Relaxed structures: Zn26Cd

A second Cd atom was put on Zn sites at different distances from the first, in Cd-doped Zn. All runs used one cell of 27 atoms, in which the atoms and the lattice relaxed.

Zn26Cd (C2/m), relaxed in r2SCAN:
{"group": "C2/m", "cell": {"a": 13.53, "b": 7.807, "c": 9.716, "beta": 128.11}, "sites": [["Cd", "2a", 0, 0, 0], ["Zn", "4g", 0, 0.3392, 0], ["Zn", "4i", 0.0479, 0, 0.358], ["Zn", "4i", 0.1268, 0.5, 0.6614], ["Zn", "4i", 0.1718, 0.5, 0.0112], ["Zn", "4i", 0.2005, 0.5, 0.326], ["Zn", "8j", 0.0345, 0.3327, 0.3274], ["Zn", "8j", 0.1302, 0.168, 0.6701], ["Zn", "8j", 0.1689, 0.1693, 0.9982], ["Zn", "8j", 0.2117, 0.1664, 0.3488]]}

Zn26Cd (C2/m), relaxed in PBEsol:
{"group": "C2/m", "cell": {"a": 13.502, "b": 7.788, "c": 9.6, "beta": 128.47}, "sites": [["Cd", "2a", 0, 0, 0], ["Zn", "4g", 0, 0.3392, 0], ["Zn", "4i", 0.0453, 0, 0.3524], ["Zn", "4i", 0.127, 0.5, 0.6618], ["Zn", "4i", 0.1694, 0.5, 0.0058], ["Zn", "4i", 0.2014, 0.5, 0.3278], ["Zn", "8j", 0.0354, 0.3328, 0.3293], ["Zn", "8j", 0.1302, 0.1675, 0.6696], ["Zn", "8j", 0.17, 0.1693, 0.0007], ["Zn", "8j", 0.2102, 0.1668, 0.3456]]}

Zn25Cd2 (C2/m), close pair, relaxed in r2SCAN:
{"group": "C2/m", "cell": {"a": 13.598, "b": 7.864, "c": 9.755, "beta": 127.64}, "sites": [["Cd", "4g", 0, 0.1718, 0], ["Zn", "2b", 0, 0.5, 0], ["Zn", "4i", 0.0293, 0.5, 0.3153], ["Zn", "4i", 0.1293, 0, 0.6717], ["Zn", "4i", 0.1738, 0, 0.004], ["Zn", "4i", 0.2187, 0, 0.362], ["Zn", "8j", 0.047, 0.1668, 0.3557], ["Zn", "8j", 0.1282, 0.3352, 0.6678], ["Zn", "8j", 0.1804, 0.3357, 0.0226], ["Zn", "8j", 0.2067, 0.3327, 0.3385]]}

Zn25Cd2 (C2/m), close pair, relaxed in PBEsol:
{"group": "C2/m", "cell": {"a": 13.576, "b": 7.846, "c": 9.657, "beta": 128.4}, "sites": [["Cd", "4g", 0, 0.1719, 0], ["Zn", "2b", 0, 0.5, 0], ["Zn", "4i", 0.0321, 0.5, 0.3222], ["Zn", "4i", 0.1301, 0, 0.6708], ["Zn", "4i", 0.1717, 0, 0], ["Zn", "4i", 0.2147, 0, 0.3541], ["Zn", "8j", 0.0434, 0.1668, 0.3487], ["Zn", "8j", 0.1286, 0.3346, 0.6668], ["Zn", "8j", 0.1749, 0.3361, 0.0108], ["Zn", "8j", 0.207, 0.3335, 0.3391]]}

Zn25Cd2 (P1), middle pair, relaxed in r2SCAN:
27
Lattice="3.8899 -0.8102 -7.7928 3.9302 0.801 7.8157 3.9181 -6.7877 -0.0375" pbc="T T T"
Cd 3.834 -0.842 -7.523
Zn 5.238 -4.543 -5.478
Zn 6.498 -6.74 -4.906
Zn 3.933 -2.324 -4.889
Zn 9.126 -5.285 -2.684
Zn 3.886 -0.778 -2.657
Zn 6.528 -0.788 -2.743
Zn 5.225 -3.094 -2.641
Zn 7.829 -3.058 -2.628
Zn 6.497 -5.313 -2.316
Zn 9.066 -6.76 -0.481
Zn 6.514 -2.357 -0.367
Zn 3.896 -2.287 -0.299
Zn 7.813 -4.547 0.125
Zn 2.664 -0.036 0.243
Zn 5.208 -4.459 0.307
Cd 5.265 -1.447 2.121
Zn 5.224 -5.997 2.691
Zn 7.844 -5.969 2.689
Zn 6.564 -3.754 2.697
Zn 2.591 -1.498 2.688
Zn 3.89 -3.742 2.797
Zn 7.876 -4.505 5.075
Zn 6.524 -2.248 5.237
Zn 5.218 0.02 5.236
Zn 6.522 -3.705 7.636
Zn 5.251 -1.505 7.695

Zn25Cd2 (P1), middle pair, relaxed in PBEsol:
27
Lattice="3.898 -0.7938 -7.6102 3.9207 0.7856 7.6236 3.9165 -6.7805 -0.028" pbc="T T T"
Cd 3.857 -0.817 -7.39
Zn 5.225 -4.532 -5.22
Zn 6.518 -6.728 -4.822
Zn 3.952 -2.304 -4.801
Zn 6.527 -0.783 -2.65
Zn 9.127 -5.279 -2.602
Zn 5.224 -3.068 -2.553
Zn 7.827 -3.046 -2.584
Zn 3.895 -0.776 -2.535
Zn 6.509 -5.292 -2.401
Zn 9.075 -6.759 -0.342
Zn 6.512 -2.335 -0.262
Zn 3.896 -2.278 -0.172
Zn 5.223 -4.486 0.089
Zn 7.816 -4.536 0.114
Zn 2.648 -0.014 0.091
Cd 5.258 -1.461 2.254
Zn 2.577 -1.491 2.516
Zn 5.228 -5.995 2.622
Zn 7.824 -5.971 2.574
Zn 3.895 -3.762 2.608
Zn 6.552 -3.771 2.569
Zn 7.849 -4.508 4.99
Zn 6.516 -2.257 5.123
Zn 5.209 0.009 5.114
Zn 6.503 -3.709 7.542
Zn 5.237 -1.52 7.562

Zn25Cd2 (Cm), far pair, relaxed in r2SCAN:
{"group": "Cm", "cell": {"a": 13.559, "b": 7.82, "c": 9.8, "beta": 126.91}, "sites": [["Cd", "2a", 0.3139, 0, 0.9497], ["Cd", "2a", 0.4811, 0.5, 0.9505], ["Zn", "2a", 0.0378, 0, 0.3331], ["Zn", "2a", 0.1304, 0.5, 0.6722], ["Zn", "2a", 0.1597, 0.5, 0.981], ["Zn", "2a", 0.2046, 0.5, 0.3337], ["Zn", "2a", 0.2815, 0, 0.6313], ["Zn", "2a", 0.3756, 0, 0.3434], ["Zn", "2a", 0.4439, 0.5, 0.6255], ["Zn", "4b", 0.0203, 0.3355, 0.0375], ["Zn", "4b", 0.0399, 0.3346, 0.3411], ["Zn", "4b", 0.1161, 0.1692, 0.6446], ["Zn", "4b", 0.1832, 0.1714, 0.0328], ["Zn", "4b", 0.2074, 0.1661, 0.3388], ["Zn", "4b", 0.2826, 0.3312, 0.6428], ["Zn", "4b", 0.3467, 0.336, 0.0321], ["Zn", "4b", 0.3712, 0.3317, 0.3341], ["Zn", "4b", 0.4683, 0.169, 0.686]]}

Zn (C2/m), relaxed in r2SCAN:
{"group": "C2/m", "cell": {"a": 4.481, "b": 2.587, "c": 7.716, "beta": 100.91}, "sites": [["Zn", "2a", 0, 0, 0], ["Zn", "4i", 0.2208, 0, 0.6652]]}

Zn (C2/m), relaxed in PBEsol:
{"group": "C2/m", "cell": {"a": 4.474, "b": 2.58, "c": 7.599, "beta": 101.02}, "sites": [["Zn", "2a", 0, 0, 0], ["Zn", "4i", 0.2211, 0, 0.6655]]}
